Relaxed structures: In6Se5S

In In6Se5S, every In atom was replaced by Al or Ga. Each began in the structure of In6Se5S, and the atoms and the lattice relaxed within its symmetry.

Al6Se5S (Cm), relaxed in r2SCAN+D3(BJ) (VASP):
{"group": "Cm", "cell": {"a": 19.261, "b": 3.709, "c": 9.226, "beta": 117.59}, "sites": [["Al", "2a", 0.002, 0, 0.0081], ["Al", "2a", 0.0717, 0, 0.3223], ["Al", "2a", 0.1717, 0.5, 0.0105], ["Al", "2a", 0.2392, 0.5, 0.3251], ["Al", "2a", 0.3327, 0, 0.0088], ["Al", "2a", 0.4046, 0, 0.3235], ["S", "2a", 0.253, 0.5, 0.8883], ["Se", "2a", 0.0472, 0.5, 0.4626], ["Se", "2a", 0.084, 0, 0.8694], ["Se", "2a", 0.2141, 0, 0.4655], ["Se", "2a", 0.3816, 0.5, 0.4666], ["Se", "2a", 0.4137, 0, 0.8688]]}

Al6Se5S (Cm), relaxed in rev-vdW-DF2 (VASP):
{"group": "Cm", "cell": {"a": 19.375, "b": 3.731, "c": 9.215, "beta": 117.8}, "sites": [["Al", "2a", 0.0018, 0, 0.0071], ["Al", "2a", 0.072, 0, 0.3234], ["Al", "2a", 0.1714, 0.5, 0.0096], ["Al", "2a", 0.2394, 0.5, 0.3264], ["Al", "2a", 0.3323, 0, 0.0074], ["Al", "2a", 0.4047, 0, 0.3242], ["S", "2a", 0.2519, 0.5, 0.8838], ["Se", "2a", 0.0482, 0.5, 0.4675], ["Se", "2a", 0.083, 0, 0.8642], ["Se", "2a", 0.2153, 0, 0.4708], ["Se", "2a", 0.3827, 0.5, 0.4714], ["Se", "2a", 0.4126, 0, 0.8636]]}

Ga6Se5S (Cm), relaxed in rev-vdW-DF2 (VASP):
{"group": "Cm", "cell": {"a": 19.298, "b": 3.761, "c": 9.078, "beta": 117.23}, "sites": [["Ga", "2a", 0.0027, 0, 0.9941], ["Ga", "2a", 0.0709, 0, 0.8234], ["Ga", "2a", 0.1722, 0.5, 0.3297], ["Ga", "2a", 0.2383, 0.5, 0.1546], ["Ga", "2a", 0.334, 0, 0.6551], ["Ga", "2a", 0.404, 0, 0.4878], ["S", "2a", 0.2517, 0.5, 0.6199], ["Se", "2a", 0.0483, 0.5, 0.6294], ["Se", "2a", 0.0829, 0, 0.3016], ["Se", "2a", 0.2151, 0, 0.9598], ["Se", "2a", 0.3827, 0.5, 0.2943], ["Se", "2a", 0.4125, 0, 0.9619]]}
